Relaxed structures: SnS

In SnS, every Sn atom was replaced by Ge or Pb. Each began in the structure of SnS, and the atoms and the lattice relaxed within its symmetry.

GeS (Pnma), held on the lattice of SnS, relaxed in rev-vdW-DF2 (VASP):
{"group": "Pnma", "cell": {"a": 11.345, "b": 4.026, "c": 4.314}, "sites": [["Ge", "4c", 0.1373, 0.25, 0.1241], ["S", "4c", 0.1555, 0.75, 0.4909]]}
